Computed properties of NbMo2ReS8 (Pm)

The starting structure is that of MoS2 (R3m), with 1/4 of the Mo replaced by Re and 1/4 of the Mo replaced by Nb in one ordered arrangement.

Structure relaxed by PBE+D3(BJ) in the program VASP. Relaxed separately: the machine-learned potential PET-MAD-S 1.6+D3(BJ).

Computing times, on virtual CPUs of a shared server
Method | k-points | One run
PBE+D3(BJ) (VASP) | 4×8×3 | 3.1 min on 2 CPUs
PET-MAD-S 1.6+D3(BJ) | n/a | under 1 s on 1 CPU
One run is the wall time to compute the 12-atom cell from scratch, at fixed geometry with those k-points, plus any analysis of its bands, orbitals and charges, which differs between methods.

The formation energy's elemental references include the S8 molecule.

Property | PBE+D3(BJ) | PET-MAD-S 1.6+D3(BJ)
Formation energy (eV/atom) | −0.994 | −1.029
Volume per atom (Å³) | 17.36 | 18.01
Bulk modulus (GPa) | n/a | 54

At 0 K, PET-MAD-S 1.6+D3(BJ) finds it unstable, with imaginary vibration in a supercell of 48 atoms (down to 27i cm⁻¹).

data_NbMo2ReS8
_symmetry_space_group_name_H-M 'Pm'
_symmetry_Int_Tables_number 6
_cell_length_a 7.01
_cell_length_b 3.169
_cell_length_c 9.471
_cell_angle_alpha 90
_cell_angle_beta 98.08
_cell_angle_gamma 90
loop_
_atom_site_label
_atom_site_fract_x
_atom_site_fract_y
_atom_site_fract_z
S1 0.1602 0 0.4173
S2 0.5047 0 0.2467
S3 0.9109 0.5 0.1765
S4 0.2674 0.5 0.0003
S5 0.6563 0 0.9174
S6 0.0072 0 0.7433
S7 0.4083 0.5 0.6686
S8 0.7564 0.5 0.4961
Nb1 0.0016 0 0.0004
Mo1 0.7488 0.5 0.7479
Mo2 0.499 0 0.4987
Re1 0.2514 0.5 0.2508

Nb has 6 S at 2.44 to 2.45 Å; Re has 6 S at 2.38 to 2.39 Å; Mo has 6 S at 2.39 to 2.41 Å.